Orthorhombic Mo3Al5 from first principles

Mo3Al5 was modelled from Ti3Al5 (Pmmm) by replacing Ti by Mo.

PBEsol: plane-wave DFT (VASP), gave the structure
MACE-MPA-0: machine-learned potential, relaxed for itself

Computing times, on virtual CPUs of a shared server
Method | k-points | Work | Runs | Total CPU time
PBEsol (VASP) | 10×9×5 | 5 cells of 8 atoms, relaxed | 29 | 47 min
MACE-MPA-0 | n/a | 5 cells of 8 atoms, relaxed, some with phonons and elastic constants | 125 | 1.1 min
This crystal was computed as one of a series. A total includes any relaxation, mostly from another method's geometry, and further runs for band edges, spin states, other properties or references, whose cells and meshes can differ.

The density of states is a broadened average over interpolated bands, and can be 20% or more from the value at the Fermi level itself.

Property | PBEsol | MACE-MPA-0
Formation energy (eV/atom) | −0.121 | −0.139
Volume per atom (Å³) | 14.87 | 15.08
Bulk modulus (GPa) | n/a | 161
Density of states at E_F (states/eV per atom) | 0.62 | n/a

It has no band gap in PBEsol, and the states at the Fermi level are mainly Mo d. The force field EAM has no result, as it relaxes the crystal to another structure.

At 0 K, MACE-MPA-0 finds it unstable, with imaginary vibration in a supercell of 32 atoms (down to 62i cm⁻¹).

The crystal is orthorhombic (Pmmm). Its primitive cell in POSCAR format:
Mo3Al5
1.0
0 -3.5639 0
0 0 4.1302
-8.0817 0 0
Al Mo
5 3
Direct
0 0 0
0 0 0.5
0.5 0.5 0.5
0.5 0 0.2432
0.5 0 0.7568
0 0.5 0.2663
0 0.5 0.7337
0.5 0.5 0